Relaxed structures: GeS

A uniaxial stress strained GeS along [0001]. Positive strain is tensile. The atoms and the rest of the lattice relaxed, so that the only stress is the imposed one.

GeS (R3m), -2% uniaxial strain along [0001], relaxed in PBEsol (VASP) (doubtful):
{"group": "R3m", "cell": {"a": 3.778, "c": 9.282}, "sites": [["Ge", "3a", 0, 0, 0.9993], ["S", "3a", 0, 0, 0.4797]]}

GeS (R3m), -1% uniaxial strain along [0001], relaxed in PBEsol (VASP) (doubtful):
{"group": "R3m", "cell": {"a": 3.769, "c": 9.377}, "sites": [["Ge", "3a", 0, 0, 0.9995], ["S", "3a", 0, 0, 0.5215]]}

GeS (R3m), +1% uniaxial strain along [0001], relaxed in PBEsol (VASP) (doubtful):
{"group": "R3m", "cell": {"a": 3.752, "c": 9.567}, "sites": [["Ge", "3a", 0, 0, 0.0025], ["S", "3a", 0, 0, 0.4765]]}

GeS (R3m), +2% uniaxial strain along [0001], relaxed in PBEsol (VASP) (doubtful):
{"group": "R3m", "cell": {"a": 3.745, "c": 9.661}, "sites": [["Ge", "3a", 0, 0, 0.9965], ["S", "3a", 0, 0, 0.5245]]}

GeS (R3m), +2% uniaxial strain along [0001], other dimensions held, relaxed in PBEsol (VASP) (doubtful):
{"group": "R3m", "cell": {"a": 3.76, "c": 9.661}, "sites": [["Ge", "3a", 0, 0, 0.9962], ["S", "3a", 0, 0, 0.5248]]}
